Computed properties of BaSrScAsO6 (F-43m)

BaSrScAsO6 was built from Ba2LuBiO6 (R-3) by replacing Bi by As, then replacing 50% of the Ba by Sr in an ordered pattern, then replacing Lu by Sc.

Structure relaxed by r2SCAN in our DFT code. Also run on that structure: G0W0@r2SCAN (VASP). Relaxed separately: PBEsol (our DFT code).

Computing times, on virtual CPUs of a shared Intel Xeon server
Method | k-points | One run
r2SCAN (our DFT code) | 6×6×6 | 45 s on 1 CPU
PBEsol (our DFT code) | 6×6×6 | 37 s on 1 CPU
r2SCAN+D3(BJ)-ATM (our DFT code) | 6×6×6 | 1.9 min on 1 CPU
MS-B86bl (VASP) | 6×6×6 | not given
DD-PBE0 (VASP) | 3×3×3 | not given
HSE06 (VASP) | 3×3×3 | not given
G0W0@r2SCAN (VASP) | 4×4×4 | not given
QSGW (VASP) | 2×2×2 | not given
G0W0+BSE (VASP) | 5×5×5 | not given
One run is the wall time to compute the 10-atom cell from scratch, at fixed geometry with those k-points, plus any analysis of its bands, orbitals and charges, which differs between methods. One run of DD-PBE0 (VASP) leaves out the run for its permittivity. Semilocal runs correct the energies, forces and stresses of HSE06 (VASP) for a coarse k-mesh, and a single run's time leaves them out. The time of a method with +BSE in its name includes its semilocal bands and screening, but not the run whose gap it borrows.

The G0W0@r2SCAN gap is rough, as its basis and k-mesh aren't fully converged. A static permittivity above about 25 can be sensitive to the pseudopotential for Ba. Programs then differ by 10 to 40%, and two that agree can share an error.

Property | Method and value
Band gap (eV) | r2SCAN gives 3.69, G0W0@r2SCAN gives 5.59, PBEsol gives 3.10
Formation energy (eV/atom) | r2SCAN gives −2.853, PBEsol gives −2.710
Volume per atom (Å³) | r2SCAN gives 12.39, PBEsol gives 12.25
Mean static permittivity | r2SCAN gives 24.0, PBEsol gives 26.4
Bulk modulus (GPa) | PBEsol gives 163
Harmonic-mean electron mass (m_e) | r2SCAN gives 0.559, PBEsol gives 0.564

In r2SCAN the gap is indirect; the valence edge is mainly O p; the conduction edge is mainly Sc d, As s and O p. QSGW tends to overestimate gaps. The self-consistent QSGW in the program VASP gives a band gap of 6.70 eV. Excitons were added by the Bethe-Salpeter equation (G0W0+BSE, in VASP), on PBEsol bands moved rigidly to the gap of G0W0@r2SCAN. The equation's k-mesh and limited bands can put its refractive index 5% off, or 10% near the absorption edge. Too narrow a borrowed gap puts the excitons too low by as much, and an index too high. In G0W0+BSE, the mean refractive index at 589 nm is 2.09.

At 0 K, r2SCAN finds no imaginary vibration at the zone centre.

Cubic, F-43m (No. 216), with a = 7.913 Å
O 24f (0, 0, 0.266)
Sr 4d (1/4, 1/4, 3/4)
Ba 4c (1/4, 1/4, 1/4)
Sc 4a (0, 0, 0)
As 4b (0, 0, 1/2)

Sc has 6 O at 2.10 Å; As has 6 O at 1.86 Å.